Crystal record: Ge2Po2TeS (Pm)

Ge2Po2TeS was derived from GeSeTe (P21/m) by replacing Se by Po, then making a 1 + 1 superlattice of Te and S (010) planes (on the ordered crystal's own axes).

How was it computed?
Structure relaxed by rev-vdW-DF2 in the program VASP. Also run on that structure: r2SCAN+rVV10 (VASP).

Computing times, on virtual CPUs of a shared Intel Xeon server
Method | k-points | One run
rev-vdW-DF2 (VASP) | 10×7×6 | 3 min on 8 CPUs
r2SCAN+rVV10 (VASP) | 10×7×6 | 6.8 min on 6 CPUs
OFR2 (VASP) | 10×7×6 | 3.4 min on 6 CPUs
HSE06 (VASP) | 10×6×6 | 73 min on 16 CPUs
One run is the wall time to compute the 6-atom cell from scratch, at fixed geometry with those k-points, plus any analysis of its bands, orbitals and charges, which differs between methods. HSE06 (VASP) takes its exact exchange from every second k-point along each axis.

The formation energy's elemental references include the S8 molecule. Spin-orbit coupling splits the 6p bands of Po by 2 eV or more, so the gaps, masses and densities of states of a method without it are rough. The density of states is a broadened average over interpolated bands, and can be 20% or more from the value at the Fermi level itself.

Where are the atoms?
The crystal is monoclinic, Pm (No. 6), with a = 6.305 Å, b = 4.014 Å, c = 7.138 Å, β = 105.5°. Its sites are Ge 1b (0.018, 1/2, 0.702), 1a (0.011, 0, 0.298); Po 1b (0.695, 1/2, 0.007), 1a (0.326, 0, 0.993); S 1b (0.224, 1/2, 0.464); Te 1a (0.726, 0, 0.536).

What does the calculation predict?
Method | Formation energy (eV/atom) | Volume per atom (Å³) | Density of states within 0.4 eV of E_F (states/eV per atom)
rev-vdW-DF2 | −0.041 | 29.01 | 0.32
r2SCAN+rVV10 | n/a | n/a | 0.25

It has no band gap in rev-vdW-DF2.